Relaxed structures: Sr2BiTaO6

Biaxial strain was applied to Sr2BiTaO6 in the (010) plane. Positive strain is tensile. Indices refer to the conventional cell of the ordered crystal (Amm2). The atoms and the rest of the lattice relaxed, so that the only stress is the imposed one.

Sr2BiTaO6 (Amm2), -2% biaxial strain in the (010) plane, relaxed in PBEsol (VASP):
{"group": "Amm2", "cell": {"a": 8.01, "b": 6.291, "c": 6.391}, "sites": [["Bi", "2b", 0.5, 0, 0.5088], ["O", "4c", 0.218, 0, 0.4387], ["O", "4d", 0, 0.2331, 0.7292], ["O", "4e", 0.5, 0.2157, 0.218], ["Sr", "4c", 0.2631, 0, 0.0655], ["Ta", "2a", 0, 0, 0.5483]]}

Sr2BiTaO6 (Amm2), -1% biaxial strain in the (010) plane, relaxed in PBEsol (VASP):
{"group": "Amm2", "cell": {"a": 8.092, "b": 6.226, "c": 6.457}, "sites": [["Bi", "2b", 0.5, 0, 0.5087], ["O", "4c", 0.218, 0, 0.4408], ["O", "4d", 0, 0.2369, 0.7224], ["O", "4e", 0.5, 0.2178, 0.2187], ["Sr", "4c", 0.2634, 0, 0.071], ["Ta", "2a", 0, 0, 0.5451]]}

Sr2BiTaO6 (Amm2), +1% biaxial strain in the (010) plane, relaxed in PBEsol (VASP):
{"group": "Amm2", "cell": {"a": 8.255, "b": 6.113, "c": 6.587}, "sites": [["Bi", "2b", 0.5, 0, 0.5076], ["O", "4c", 0.2173, 0, 0.4447], ["O", "4d", 0, 0.2425, 0.7122], ["O", "4e", 0.5, 0.2212, 0.2175], ["Sr", "4c", 0.2637, 0, 0.0816], ["Ta", "2a", 0, 0, 0.5404]]}

Sr2BiTaO6 (Amm2), +2% biaxial strain in the (010) plane, relaxed in PBEsol (VASP):
{"group": "Amm2", "cell": {"a": 8.337, "b": 6.064, "c": 6.652}, "sites": [["Bi", "2b", 0.5, 0, 0.5069], ["O", "4c", 0.2167, 0, 0.4464], ["O", "4d", 0, 0.2445, 0.7083], ["O", "4e", 0.5, 0.2225, 0.2157], ["Sr", "4c", 0.2636, 0, 0.0867], ["Ta", "2a", 0, 0, 0.5386]]}

Sr2BiTaO6 (Amm2), +2% biaxial strain in the (010) plane, other dimensions held, relaxed in PBEsol (VASP):
{"group": "Amm2", "cell": {"a": 8.337, "b": 6.169, "c": 6.652}, "sites": [["Bi", "2b", 0.5, 0, 0.5067], ["O", "4c", 0.216, 0, 0.4462], ["O", "4d", 0, 0.2412, 0.7098], ["O", "4e", 0.5, 0.2211, 0.2121], ["Sr", "4c", 0.2634, 0, 0.0876], ["Ta", "2a", 0, 0, 0.5415]]}
